Relaxed structures: Zr2SeTe3

In a sheet of Zr2SeTe3, one Zr atom in 12 (next to 6 Te) was replaced by Nb, Sb or Hf. All runs used one cell of 36 atoms, in which the atoms and the in-plane lattice relaxed.

A sheet of Zr2SeTe3, relaxed in r2SCAN:
36
Lattice="0 13.7193 0 -11.8812 -6.8596 0 0 0 16.674" pbc="T T F"
Te -9.896 -1.14 6.535
Te -5.946 -1.14 6.535
Te -1.975 -1.14 6.535
Te -7.921 2.281 6.535
Te 0 2.281 6.535
Te -9.906 5.719 6.535
Te -5.936 5.719 6.535
Te -1.985 5.719 6.535
Te -3.96 9.14 6.535
Se -7.921 -4.573 6.886
Se -3.96 2.287 6.886
Se 0 9.146 6.886
Zr -9.901 -3.43 8.337
Zr -5.941 -3.43 8.337
Zr -7.921 0 8.337
Zr -3.96 0 8.337
Zr 0 0 8.337
Zr -9.901 3.43 8.337
Zr -5.941 3.43 8.337
Zr -1.98 3.43 8.337
Zr -7.921 6.86 8.337
Zr -3.96 6.86 8.337
Zr 0 6.86 8.337
Zr -1.98 10.289 8.337
Se -3.96 -2.287 9.788
Se -7.921 4.573 9.788
Se 0 4.573 9.788
Te -9.906 -5.719 10.139
Te -7.921 -2.281 10.139
Te -9.896 1.14 10.139
Te -5.946 1.14 10.139
Te -1.975 1.14 10.139
Te -3.96 4.579 10.139
Te -5.936 8 10.139
Te -1.985 8 10.139
Te 0 11.439 10.139

A sheet of Zr2SeTe3, relaxed in PBEsol:
36
Lattice="0 13.3146 0 -11.5308 -6.6573 0 0 0 16.674" pbc="T T F"
Te -9.606 -1.108 6.501
Te -5.768 -1.108 6.501
Te -1.919 -1.108 6.501
Te -7.687 2.216 6.501
Te 0 2.216 6.501
Te -9.612 5.549 6.501
Te -5.762 5.549 6.501
Te -1.925 5.549 6.501
Te -3.844 8.873 6.501
Se -7.687 -4.438 6.842
Se -3.844 2.219 6.842
Se 0 8.876 6.842
Zr -9.609 -3.329 8.337
Zr -5.765 -3.329 8.337
Zr -7.687 0 8.337
Zr -3.844 0 8.337
Zr 0 0 8.337
Zr -9.609 3.329 8.337
Zr -5.765 3.329 8.337
Zr -1.922 3.329 8.337
Zr -7.687 6.657 8.337
Zr -3.844 6.657 8.337
Zr 0 6.657 8.337
Zr -1.922 9.986 8.337
Se -3.844 -2.219 9.832
Se -7.687 4.438 9.832
Se 0 4.438 9.832
Te -9.612 -5.549 10.173
Te -7.687 -2.216 10.173
Te -9.606 1.108 10.173
Te -5.768 1.108 10.173
Te -1.919 1.108 10.173
Te -3.844 4.442 10.173
Te -5.762 7.765 10.173
Te -1.925 7.765 10.173
Te 0 11.099 10.173

A sheet of Zr2SeTe3, relaxed in HSE06:
36
Lattice="0 13.6546 0 -11.8253 -6.8273 0 0 0 16.674" pbc="T T F"
Te -9.849 -1.135 6.541
Te -5.918 -1.135 6.541
Te -1.966 -1.135 6.541
Te -7.884 2.27 6.541
Te 0 2.27 6.541
Te -9.859 5.692 6.541
Te -5.908 5.692 6.541
Te -1.976 5.692 6.541
Te -3.942 9.097 6.541
Se -7.884 -4.552 6.883
Se -3.942 2.276 6.883
Se 0 9.103 6.883
Zr -9.854 -3.414 8.337
Zr -5.913 -3.414 8.337
Zr -7.884 0 8.337
Zr -3.942 0 8.337
Zr 0 0 8.337
Zr -9.854 3.414 8.337
Zr -5.913 3.414 8.337
Zr -1.971 3.414 8.337
Zr -7.884 6.827 8.337
Zr -3.942 6.827 8.337
Zr 0 6.827 8.337
Zr -1.971 10.241 8.337
Se -3.942 -2.276 9.791
Se -7.884 4.552 9.791
Se 0 4.552 9.791
Te -9.859 -5.692 10.133
Te -7.884 -2.27 10.133
Te -9.849 1.135 10.133
Te -5.918 1.135 10.133
Te -1.966 1.135 10.133
Te -3.942 4.557 10.133
Te -5.908 7.962 10.133
Te -1.976 7.962 10.133
Te 0 11.385 10.133

Nb substituting for Zr (next to 6 Te) in a sheet of Zr2SeTe3, 1 in 12, relaxed in r2SCAN:
36
Lattice="0 13.5949 0 -11.7735 -6.7975 0 0 0 16.674" pbc="T T F"
Te -9.809 -1.142 6.52
Te -5.88 -1.126 6.52
Te -1.904 -1.099 6.536
Te 0 2.198 6.536
Te -7.858 2.268 6.52
Te -9.87 5.698 6.536
Te -5.893 5.671 6.52
Te -1.965 5.655 6.52
Te -3.915 9.066 6.52
Se -7.856 -4.536 6.865
Se -3.917 2.262 6.865
Se 0 9.072 6.865
Zr -9.823 -3.42 8.337
Zr -5.887 -3.399 8.337
Zr -7.849 0 8.337
Zr -3.9 0 8.337
Nb 0 0 8.337
Zr -9.823 3.42 8.337
Zr -5.887 3.399 8.337
Zr -1.95 3.378 8.337
Zr -7.873 6.797 8.337
Zr -3.925 6.797 8.337
Zr 0 6.797 8.337
Zr -1.95 10.217 8.337
Se -3.917 -2.262 9.809
Se -7.856 4.536 9.809
Se 0 4.523 9.809
Te -9.87 -5.698 10.138
Te -1.904 1.099 10.138
Te 0 11.397 10.138
Te -7.858 -2.268 10.154
Te -9.809 1.142 10.154
Te -5.88 1.126 10.154
Te -3.915 4.529 10.154
Te -5.893 7.923 10.154
Te -1.965 7.939 10.154

Nb substituting for Zr (next to 6 Te) in a sheet of Zr2SeTe3, 1 in 12, relaxed in PBEsol:
36
Lattice="0 13.1688 0 -11.4045 -6.5844 0 0 0 16.674" pbc="T T F"
Te -9.502 -1.107 6.482
Te -5.695 -1.091 6.482
Te -1.849 -1.067 6.496
Te 0 2.135 6.496
Te -7.612 2.198 6.482
Te -9.556 5.517 6.496
Te -5.71 5.493 6.482
Te -1.903 5.478 6.482
Te -3.792 8.782 6.482
Se -7.61 -4.394 6.817
Se -3.794 2.19 6.817
Se 0 8.788 6.817
Zr -9.519 -3.319 8.337
Zr -5.702 -3.292 8.337
Zr -7.603 0 8.337
Zr -3.77 0 8.337
Nb 0 0 8.337
Zr -9.519 3.319 8.337
Zr -5.702 3.292 8.337
Zr -1.885 3.265 8.337
Zr -7.634 6.584 8.337
Zr -3.802 6.584 8.337
Zr 0 6.584 8.337
Zr -1.885 9.904 8.337
Se -3.794 -2.19 9.857
Se -7.61 4.394 9.857
Se 0 4.381 9.857
Te -9.556 -5.517 10.178
Te -7.612 -2.198 10.192
Te -9.502 1.107 10.192
Te -5.695 1.091 10.192
Te -1.849 1.067 10.178
Te -3.792 4.386 10.192
Te -5.71 7.676 10.192
Te -1.903 7.691 10.192
Te 0 11.034 10.178

Nb substituting for Zr (next to 6 Te) in a sheet of Zr2SeTe3, 1 in 12, relaxed in HSE06:
36
Lattice="0 13.5088 0 -11.699 -6.7544 0 0 0 16.674" pbc="T T F"
Te -9.747 -1.136 6.521
Te -5.842 -1.119 6.521
Te -1.887 -1.09 6.542
Te 0 2.179 6.542
Te -7.809 2.255 6.521
Te -5.857 5.636 6.521
Te -1.952 5.619 6.521
Te -9.812 5.665 6.542
Te -3.89 9.009 6.521
Se -7.807 -4.507 6.858
Se -3.892 2.247 6.858
Se 0 9.014 6.858
Zr -9.76 -3.396 8.337
Zr -5.849 -3.377 8.337
Zr -7.799 0 8.337
Zr -3.878 0 8.337
Nb 0 0 8.337
Zr -9.76 3.396 8.337
Zr -5.849 3.377 8.337
Zr -1.939 3.359 8.337
Zr -7.821 6.754 8.337
Zr -3.9 6.754 8.337
Zr 0 6.754 8.337
Zr -1.939 10.15 8.337
Se -3.892 -2.247 9.816
Se -7.807 4.507 9.816
Se 0 4.495 9.816
Te -9.812 -5.665 10.132
Te -1.887 1.09 10.132
Te 0 11.33 10.132
Te -7.809 -2.255 10.153
Te -9.747 1.136 10.153
Te -5.842 1.119 10.153
Te -3.89 4.5 10.153
Te -5.857 7.873 10.153
Te -1.952 7.89 10.153

Sb substituting for Zr (next to 6 Te) in a sheet of Zr2SeTe3, 1 in 12, relaxed in r2SCAN:
36
Lattice="0 13.7939 0 -11.9458 -6.8969 0 0 0 16.674" pbc="T T F"
Te -6.006 -1.162 6.538
Te -2.081 -1.201 6.531
Te -9.95 -1.115 6.538
Te -7.936 2.277 6.538
Te 0 2.403 6.531
Te -9.865 5.696 6.531
Te -5.94 5.735 6.538
Te -1.996 5.782 6.538
Te -4.009 9.174 6.538
Se -7.961 -4.597 6.891
Se -3.984 2.3 6.891
Se 0 9.193 6.891
Zr -9.947 -3.435 8.337
Zr -5.973 -3.448 8.337
Zr -7.964 0 8.337
Zr -3.997 0 8.337
Sb 0 0 8.337
Zr -9.947 3.435 8.337
Zr -5.973 3.448 8.337
Zr -1.999 3.462 8.337
Zr -7.948 6.897 8.337
Zr -3.982 6.897 8.337
Zr 0 6.897 8.337
Zr -1.999 10.332 8.337
Se -3.984 -2.3 9.783
Se -7.961 4.597 9.783
Se 0 4.601 9.783
Te -9.865 -5.696 10.143
Te -7.936 -2.277 10.136
Te -9.95 1.115 10.136
Te -6.006 1.162 10.136
Te -2.081 1.201 10.143
Te -4.009 4.62 10.136
Te -1.996 8.012 10.136
Te -5.94 8.059 10.136
Te 0 11.391 10.143

Sb substituting for Zr (next to 6 Te) in a sheet of Zr2SeTe3, 1 in 12, relaxed in PBEsol:
36
Lattice="0 13.4558 0 -11.6531 -6.7279 0 0 0 16.674" pbc="T T F"
Te -2.047 -1.182 6.508
Te -9.709 -1.081 6.516
Te -5.862 -1.14 6.516
Te -7.735 2.221 6.516
Te 0 2.364 6.508
Te -9.606 5.546 6.508
Te -5.791 5.588 6.516
Te -1.944 5.647 6.516
Te -3.918 8.949 6.516
Se -7.77 -4.486 6.86
Se -3.883 2.242 6.86
Se 0 8.972 6.86
Zr -5.827 -3.364 8.337
Zr -9.699 -3.343 8.337
Zr -7.769 0 8.337
Zr -3.908 0 8.337
Sb 0 0 8.337
Zr -9.699 3.343 8.337
Zr -5.827 3.364 8.337
Zr -1.954 3.385 8.337
Zr -7.745 6.728 8.337
Zr -3.884 6.728 8.337
Zr 0 6.728 8.337
Zr -1.954 10.071 8.337
Se -3.883 -2.242 9.814
Se -7.77 4.486 9.814
Se 0 4.484 9.814
Te -9.606 -5.546 10.166
Te -7.735 -2.221 10.158
Te -9.709 1.081 10.158
Te -5.862 1.14 10.158
Te -2.047 1.182 10.166
Te -3.918 4.507 10.158
Te -1.944 7.809 10.158
Te -5.791 7.868 10.158
Te 0 11.092 10.166

Sb substituting for Zr (next to 6 Te) in a sheet of Zr2SeTe3, 1 in 12, relaxed in HSE06:
36
Lattice="0 13.6995 0 -11.8641 -6.8497 0 0 0 16.674" pbc="T T F"
Te -5.966 -1.156 6.537
Te -2.072 -1.196 6.532
Te -9.882 -1.105 6.537
Te -7.88 2.261 6.537
Te 0 2.393 6.532
Te -9.792 5.653 6.532
Te -5.898 5.694 6.537
Te -1.982 5.745 6.537
Te -3.984 9.111 6.537
Se -7.907 -4.565 6.883
Se -3.957 2.285 6.883
Se 0 9.13 6.883
Zr -9.88 -3.413 8.337
Zr -5.932 -3.425 8.337
Zr -7.909 0 8.337
Zr -3.969 0 8.337
Sb 0 0 8.337
Zr -9.88 3.413 8.337
Zr -5.932 3.425 8.337
Zr -1.984 3.437 8.337
Zr -7.895 6.85 8.337
Zr -3.955 6.85 8.337
Zr 0 6.85 8.337
Zr -1.984 10.262 8.337
Se -3.957 -2.285 9.791
Se -7.907 4.565 9.791
Se 0 4.569 9.791
Te -9.792 -5.653 10.142
Te -7.88 -2.261 10.137
Te -9.882 1.105 10.137
Te -5.966 1.156 10.137
Te -2.072 1.196 10.142
Te -3.984 4.589 10.137
Te -5.898 8.006 10.137
Te -1.982 7.954 10.137
Te 0 11.307 10.142

Hf substituting for Zr (next to 6 Te) in a sheet of Zr2SeTe3, 1 in 12, relaxed in r2SCAN:
36
Lattice="0 13.7194 0 -11.8814 -6.8597 0 0 0 16.674" pbc="T T F"
Te -9.896 -1.142 6.535
Te -5.944 -1.139 6.535
Te -1.959 -1.131 6.546
Te -7.922 2.281 6.535
Te 0 2.262 6.546
Te -9.922 5.729 6.546
Te -5.937 5.72 6.535
Te -1.985 5.718 6.535
Te -3.959 9.141 6.535
Se -7.921 -4.573 6.887
Se -3.961 2.287 6.887
Se 0 9.146 6.887
Zr -9.901 -3.429 8.337
Zr -5.941 -3.43 8.337
Zr -7.921 0 8.337
Zr -3.961 0 8.337
Hf 0 0 8.337
Zr -9.901 3.429 8.337
Zr -5.941 3.43 8.337
Zr -1.98 3.43 8.337
Zr -7.92 6.86 8.337
Zr -3.96 6.86 8.337
Zr 0 6.86 8.337
Zr -1.98 10.289 8.337
Se -3.961 -2.287 9.787
Se -7.921 4.573 9.787
Se 0 4.573 9.787
Te -9.922 -5.729 10.128
Te -7.922 -2.281 10.139
Te -9.896 1.142 10.139
Te -5.944 1.139 10.139
Te -1.959 1.131 10.128
Te -3.959 4.578 10.139
Te -5.937 7.999 10.139
Te -1.985 8.002 10.139
Te 0 11.457 10.128

Hf substituting for Zr (next to 6 Te) in a sheet of Zr2SeTe3, 1 in 12, relaxed in PBEsol:
36
Lattice="0 13.3175 0 -11.5333 -6.6587 0 0 0 16.674" pbc="T T F"
Te -9.608 -1.109 6.501
Te -5.769 -1.108 6.501
Te -1.906 -1.1 6.512
Te -7.69 2.217 6.501
Te 0 2.201 6.512
Te -1.925 5.55 6.501
Te -9.627 5.558 6.512
Te -5.765 5.551 6.501
Te -3.843 8.875 6.501
Se -7.689 -4.439 6.843
Se -3.845 2.22 6.843
Se 0 8.878 6.843
Zr -9.609 -3.326 8.337
Zr -5.767 -3.329 8.337
Zr -7.689 0 8.337
Zr -3.848 0 8.337
Hf 0 0 8.337
Zr -9.609 3.326 8.337
Zr -5.767 3.329 8.337
Zr -1.924 3.332 8.337
Zr -7.685 6.659 8.337
Zr -3.844 6.659 8.337
Zr 0 6.659 8.337
Zr -1.924 9.985 8.337
Se -3.845 -2.22 9.831
Se -7.689 4.439 9.831
Se 0 4.439 9.831
Te -9.627 -5.558 10.162
Te -7.69 -2.217 10.173
Te -9.608 1.109 10.173
Te -5.769 1.108 10.173
Te -1.906 1.1 10.162
Te -3.843 4.442 10.173
Te -5.765 7.766 10.173
Te -1.925 7.768 10.173
Te 0 11.117 10.162

Hf substituting for Zr (next to 6 Te) in a sheet of Zr2SeTe3, 1 in 12, relaxed in HSE06:
36
Lattice="0 13.6584 0 -11.8285 -6.8292 0 0 0 16.674" pbc="T T F"
Te -9.852 -1.136 6.541
Te -5.919 -1.135 6.541
Te -1.956 -1.13 6.548
Te -7.886 2.271 6.541
Te 0 2.259 6.548
Te -9.872 5.7 6.548
Te -5.91 5.694 6.541
Te -1.977 5.693 6.541
Te -3.942 9.1 6.541
Se -7.885 -4.553 6.883
Se -3.943 2.277 6.883
Se 0 9.105 6.883
Zr -9.856 -3.413 8.337
Zr -5.914 -3.415 8.337
Zr -7.886 0 8.337
Zr -3.945 0 8.337
Hf 0 0 8.337
Zr -9.856 3.413 8.337
Zr -5.914 3.415 8.337
Zr -1.972 3.416 8.337
Zr -7.884 6.829 8.337
Zr -3.943 6.829 8.337
Zr 0 6.829 8.337
Zr -1.972 10.242 8.337
Se -3.943 -2.277 9.791
Se -7.885 4.553 9.791
Se 0 4.553 9.791
Te -9.872 -5.7 10.126
Te -7.886 -2.271 10.133
Te -9.852 1.136 10.133
Te -5.919 1.135 10.133
Te -1.956 1.13 10.126
Te -3.942 4.558 10.133
Te -5.91 7.964 10.133
Te -1.977 7.965 10.133
Te 0 11.399 10.126
